Relaxed structures: In2GeGa2Te5

Biaxial strain was applied to In2GeGa2Te5 in the (0001) plane. Positive strain is tensile. Indices refer to the conventional cell of the ordered crystal (R3m). The atoms and the rest of the lattice relaxed, so that the only stress is the imposed one.

In2GeGa2Te5 (R3m), -0.5% biaxial strain in the (0001) plane, relaxed in PBEsol (VASP):
{"group": "R3m", "cell": {"a": 4.219, "c": 51.587}, "sites": [["Ga", "3a", 0, 0, 0.6039], ["Ga", "3a", 0, 0, 0.9995], ["Ge", "3a", 0, 0, 0.3961], ["In", "3a", 0, 0, 0.2027], ["In", "3a", 0, 0, 0.7976], ["Te", "3a", 0, 0, 0.0967], ["Te", "3a", 0, 0, 0.3003], ["Te", "3a", 0, 0, 0.5009], ["Te", "3a", 0, 0, 0.6987], ["Te", "3a", 0, 0, 0.9034]]}

In2GeGa2Te5 (R3m), -1% biaxial strain in the (0001) plane, relaxed in PBEsol (VASP):
{"group": "R3m", "cell": {"a": 4.198, "c": 51.889}, "sites": [["Ga", "3a", 0, 0, 0.0005], ["Ga", "3a", 0, 0, 0.3961], ["Ge", "3a", 0, 0, 0.6038], ["In", "3a", 0, 0, 0.2024], ["In", "3a", 0, 0, 0.7973], ["Te", "3a", 0, 0, 0.0965], ["Te", "3a", 0, 0, 0.3013], ["Te", "3a", 0, 0, 0.4991], ["Te", "3a", 0, 0, 0.6996], ["Te", "3a", 0, 0, 0.9033]]}

In2GeGa2Te5 (R3m), -1.5% biaxial strain in the (0001) plane, relaxed in PBEsol (VASP):
{"group": "R3m", "cell": {"a": 4.177, "c": 52.197}, "sites": [["Ga", "3a", 0, 0, 0.0005], ["Ga", "3a", 0, 0, 0.3963], ["Ge", "3a", 0, 0, 0.6037], ["In", "3a", 0, 0, 0.2023], ["In", "3a", 0, 0, 0.7974], ["Te", "3a", 0, 0, 0.0964], ["Te", "3a", 0, 0, 0.3014], ["Te", "3a", 0, 0, 0.4991], ["Te", "3a", 0, 0, 0.6996], ["Te", "3a", 0, 0, 0.9034]]}

In2GeGa2Te5 (R3m), -1.5% biaxial strain in the (0001) plane, other dimensions held, relaxed in PBEsol (VASP):
{"group": "R3m", "cell": {"a": 4.177, "c": 51.294}, "sites": [["Ga", "3a", 0, 0, 0.0005], ["Ga", "3a", 0, 0, 0.3961], ["Ge", "3a", 0, 0, 0.6038], ["In", "3a", 0, 0, 0.2024], ["In", "3a", 0, 0, 0.7973], ["Te", "3a", 0, 0, 0.096], ["Te", "3a", 0, 0, 0.3017], ["Te", "3a", 0, 0, 0.4991], ["Te", "3a", 0, 0, 0.6994], ["Te", "3a", 0, 0, 0.9037]]}
